Crystal record: Ga3SbB2N6 (P3m1)

Ga3SbB2N6 was built from Ga3AlB2N6 (P3m1; itself made from BN by substitution) by replacing Al by Sb.

How was it computed?
rev-vdW-DF2: plane-wave DFT (VASP), gave the structure

Computing times, on virtual CPUs of a shared server
Method | k-points | One run
rev-vdW-DF2 (VASP) | 12×12×2 | not given
SCAN (GPAW) | 12×12×2 | 11 min on 4 CPUs
One run is the wall time to compute the 12-atom cell from scratch, at fixed geometry with those k-points, plus any analysis of its bands, orbitals and charges, which differs between methods.

An atom moved by 1.1 Å as the cell relaxed, so its bonds may not be those that it was built with. A machine-learned potential finds that this structure, once disturbed, distorts and gains at least 538 meV per atom. The density of states is a broadened average over interpolated bands, and can be 20% or more from the value at the Fermi level itself.

Where are the atoms?
The crystal is trigonal (P3m1). Its primitive cell in fractional coordinates:
a, b, c = 2.933, 2.933, 18.812 Å; α, β, γ = 90°, 90°, 120°
B 0 0 0.9783
B 0 0 0.6527
N 0.3333 0.6667 0.9803
N 0.6667 0.3333 0.2392
N 0.3333 0.6667 0.3728
N 0.6667 0.3333 0.52
N 0.3333 0.6667 0.6592
N 0.6667 0.3333 0.8236
Sb 0.3333 0.6667 0.1674
Ga 0 0 0.3321
Ga 0.3333 0.6667 0.479
Ga 0.3333 0.6667 0.7954

What is known of its stability?
In rev-vdW-DF2 it is unstable against its elements.

What does the calculation predict?
Property | rev-vdW-DF2
Formation energy (eV/atom) | 0.151
Volume per atom (Å³) | 11.68
Density of states within 0.4 eV of E_F (states/eV per atom) | 0.21

It has no band gap in rev-vdW-DF2, and the states at the Fermi level are mainly N p.